Relaxed structures: Bi2Te

Biaxial strain was applied to Bi2Te in the (0001) plane. Positive strain is tensile. The atoms and the rest of the lattice relaxed, so that the only stress is the imposed one.

Bi2Te (P-3m1), -0.75% biaxial strain in the (0001) plane, relaxed in PBE:
{"group": "P-3m1", "cell": {"a": 4.404, "c": 25.19}, "sites": [["Bi", "2c", 0, 0, 0.121], ["Bi", "2d", "1/3", "2/3", 0.4649], ["Bi", "2d", "1/3", "2/3", 0.7084], ["Bi", "2d", "1/3", "2/3", 0.95], ["Te", "2c", 0, 0, 0.366], ["Te", "2d", "1/3", "2/3", 0.2151]]}

Bi2Te (P-3m1), +0.75% biaxial strain in the (0001) plane, relaxed in PBE:
{"group": "P-3m1", "cell": {"a": 4.47, "c": 24.741}, "sites": [["Bi", "2c", 0, 0, 0.1205], ["Bi", "2d", "1/3", "2/3", 0.4654], ["Bi", "2d", "1/3", "2/3", 0.7086], ["Bi", "2d", "1/3", "2/3", 0.9501], ["Te", "2c", 0, 0, 0.3658], ["Te", "2d", "1/3", "2/3", 0.2149]]}

Bi2Te (P-3m1), +1.5% biaxial strain in the (0001) plane, relaxed in PBE:
{"group": "P-3m1", "cell": {"a": 4.504, "c": 24.493}, "sites": [["Bi", "2c", 0, 0, 0.1203], ["Bi", "2d", "1/3", "2/3", 0.4655], ["Bi", "2d", "1/3", "2/3", 0.7085], ["Bi", "2d", "1/3", "2/3", 0.95], ["Te", "2c", 0, 0, 0.366], ["Te", "2d", "1/3", "2/3", 0.215]]}

Bi2Te (P-3m1), +1.5% biaxial strain in the (0001) plane, other dimensions held, relaxed in PBE:
{"group": "P-3m1", "cell": {"a": 4.504, "c": 24.958}, "sites": [["Bi", "2c", 0, 0, 0.1202], ["Bi", "2d", "1/3", "2/3", 0.4659], ["Bi", "2d", "1/3", "2/3", 0.7086], ["Bi", "2d", "1/3", "2/3", 0.9489], ["Te", "2c", 0, 0, 0.365], ["Te", "2d", "1/3", "2/3", 0.2159]]}
